GdNiAl4Ge2 (R-3m)

The starting structure is a calculated one from the Open Quantum Materials Database.

How was it computed?
PBEsol: plane-wave DFT (VASP), gave the structure
MACE-MPA-0: machine-learned potential, relaxed for itself

Computing times, on virtual CPUs of a shared Intel Xeon server
Method | k-points | One run
PBEsol (VASP) | 11×11×11 | 17 min on 16 CPUs
r2SCAN (VASP) | 11×11×11 | 37 min on 16 CPUs
MACE-MPA-0 | n/a | under 1 s on 1 CPU
One run is the wall time to compute the 8-atom cell from scratch, at fixed geometry with those k-points, plus any analysis of its bands, orbitals and charges, which differs between methods.

PBEsol: Without U the 4f levels lie too near the Fermi level. The spins were started parallel, and another order may lie lower.

Where are the atoms?
{"space_group": "R-3m (No. 166, hexagonal axes)", "abc_angstrom": [4.066, 4.066, 30.727], "angles": [90, 90, 120], "sites": [["Al", "6c", 0, 0, 0.1892], ["Al", "6c", 0, 0, 0.4224], ["Ni", "3b", 0, 0, 0.5], ["Ge", "6c", 0, 0, 0.2769], ["Gd", "3a", 0, 0, 0]]}

What does the calculation predict?
Property | Method and value
Formation energy (eV/atom) | PBEsol gives −0.518, MACE-MPA-0 gives −0.478
Spin moment per atom (μB) | PBEsol gives 0.87
Volume per atom (Å³) | PBEsol gives 18.33, MACE-MPA-0 gives 18.86
Bulk modulus (GPa) | MACE-MPA-0 gives 77

It has no band gap in PBEsol.

What has been measured?
The measured lattice constant a is 4.095 Å (Witt et al., 2020; the middle of 3 reports), while PBEsol gives 4.066 Å. The measured lattice constant c is 30.973 Å (Witt et al., 2020; the middle of 3 reports), while PBEsol gives 30.727 Å. The measured volume per atom is 18.74 Å³ (Witt et al., 2020; one of 2 reports), while PBEsol gives 18.33 Å³. The measured saturation moment per atom is 0.8375 μB at 2 K (Feng et al., 2023; one of 2 reports; it includes the orbital moment), while PBEsol gives 0.87 μB.

What is known of its stability?
At 0 K, MACE-MPA-0 finds no imaginary vibration in a supercell of 32 atoms.